Crystal record: In4P3As (I-42m)

In4P3As was built from In4P3Sb (I-42m; itself made from InP by substitution) by replacing Sb by As.

Method
The geometry is from PBEsol (VASP, 450 eV cutoff) under symmetry constraints. Single-point runs followed with the hybrid HSEsol (VASP). Values from the machine-learned potential PET-OMAD-S follow a separate relaxation.

Computing times, on virtual CPUs of a shared Intel Xeon server
Method | k-points | One run
PBEsol (VASP) | 6×6×6 | 1.9 min on 1 CPU
revTPSS (VASP) | 6×6×6 | 3.8 min on 2 CPUs
HSEsol (VASP) | 4×4×4 | 10 min on 12 CPUs
PET-OMAD-S | n/a | under 1 s on 1 CPU
One run is the wall time to compute the 8-atom cell from scratch, at fixed geometry with those k-points, plus any analysis of its bands, orbitals and charges, which differs between methods.

The formation energy's elemental references include orthorhombic P. The thermal expansion is from quasi-harmonic theory to first order, for the perfect crystal. Against 85 measured crystals, PBEsol's mean coefficient was typically 8% off in insulators and 12% in metals, mostly too low, and one time in ten a quarter off or more. The phonons were computed in supercells, with k-meshes of their own. The learned potential's expansion is only a rough guide: typically 10% off PBEsol's, and at times a third or more.

Structure
The crystal is tetragonal (I-42m). Its primitive cell in POSCAR format:
In4P3As
1.0
-2.9657 2.9657 5.9299
2.9657 -2.9657 5.9299
2.9657 2.9657 -5.9299
P In As
3 4 1
Direct
0.5 0.5 0
0.75 0.25 0.5
0.25 0.75 0.5
0.8715 0.3826 0
0.3826 0.8715 0
0.6174 0.6174 0.4889
0.1285 0.1285 0.5111
0 0 0

Stability
At 0 K, PBEsol finds no imaginary vibration at the zone centre.

Properties
Band gap (eV): PBEsol gives 0.32, HSEsol gives 1.07
Formation energy (eV/atom): PBEsol gives −0.199
Volume per atom (Å³): PBEsol gives 26.08, PET-OMAD-S gives 26.08
Mean linear thermal expansion coefficient at 300 K (10⁻⁶/K): PBEsol gives 4.19, PET-OMAD-S gives 4.16

In PBEsol the gap is direct; the valence edge is mainly P p and As p; the conduction edge is mainly In s and P s.